Relaxed structures: FrRbK2OBr2

In FrRbK2OBr2, a fraction x of the K atoms was replaced by Na. Every composition used one cell of 7 atoms with 2 of these sites, and the atoms and the lattice relaxed.

FrRbK2OBr2 (I4mm), relaxed in LDA (our DFT code):
{"group": "I4mm", "cell": {"a": 5.095, "c": 17.128}, "sites": [["Br", "2a", 0, 0, 0.2214], ["Br", "2a", 0, 0, 0.4823], ["Fr", "2a", 0, 0, 0.007], ["K", "4b", 0, 0.5, 0.348], ["O", "2a", 0, 0, 0.8464], ["Rb", "2a", 0, 0, 0.6949]]}

FrRbK2OBr2 (I4mm), relaxed in rMS-RPBEl (VASP):
{"group": "I4mm", "cell": {"a": 5.484, "c": 18.709}, "sites": [["Br", "2a", 0, 0, 0.2189], ["Br", "2a", 0, 0, 0.4834], ["Fr", "2a", 0, 0, 0], ["K", "4b", 0, 0.5, 0.348], ["O", "2a", 0, 0, 0.8479], ["Rb", "2a", 0, 0, 0.7016]]}

FrRbKNaOBr2 (Imm2), relaxed in PBEsol (VASP):
{"group": "Imm2", "cell": {"a": 4.626, "b": 5.379, "c": 17.927}, "sites": [["Br", "2b", 0, 0.5, 0.2166], ["Br", "2b", 0, 0.5, 0.4847], ["Fr", "2b", 0, 0.5, 0.0066], ["K", "2a", 0, 0, 0.8492], ["Na", "2a", 0, 0, 0.3466], ["O", "2b", 0, 0.5, 0.847], ["Rb", "2b", 0, 0.5, 0.6971]]}

FrRbKNaOBr2 (Imm2), relaxed in LDA (our DFT code):
{"group": "Imm2", "cell": {"a": 4.525, "b": 5.255, "c": 17.407}, "sites": [["Br", "2b", 0, 0.5, 0.2182], ["Br", "2b", 0, 0.5, 0.484], ["Fr", "2b", 0, 0.5, 0.0084], ["K", "2a", 0, 0, 0.8493], ["Na", "2a", 0, 0, 0.346], ["O", "2b", 0, 0.5, 0.8466], ["Rb", "2b", 0, 0.5, 0.6953]]}

FrRbKNaOBr2 (Imm2), relaxed in rMS-RPBEl (VASP):
{"group": "Imm2", "cell": {"a": 4.774, "b": 5.665, "c": 19.08}, "sites": [["Br", "2b", 0, 0.5, 0.2161], ["Br", "2b", 0, 0.5, 0.4841], ["Fr", "2b", 0, 0.5, 0.0011], ["K", "2a", 0, 0, 0.8492], ["Na", "2a", 0, 0, 0.3472], ["O", "2b", 0, 0.5, 0.8479], ["Rb", "2b", 0, 0.5, 0.7022]]}

FrRbNa2OBr2 (I4mm), relaxed in PBEsol (VASP) (doubtful: two programs disagree under PBEsol):
{"group": "I4mm", "cell": {"a": 4.807, "c": 17.883}, "sites": [["Br", "2a", 0, 0, 0.224], ["Br", "2a", 0, 0, 0.4641], ["Fr", "2a", 0, 0, 0.0086], ["Na", "4b", 0, 0.5, 0.3496], ["O", "2a", 0, 0, 0.8496], ["Rb", "2a", 0, 0, 0.7022]]}

FrRbNa2OBr2 (I4mm), relaxed in LDA (our DFT code):
{"group": "I4mm", "cell": {"a": 4.699, "c": 17.289}, "sites": [["Br", "2a", 0, 0, 0.2268], ["Br", "2a", 0, 0, 0.4635], ["Fr", "2a", 0, 0, 0.0113], ["Na", "4b", 0, 0.5, 0.349], ["O", "2a", 0, 0, 0.8491], ["Rb", "2a", 0, 0, 0.6992]]}
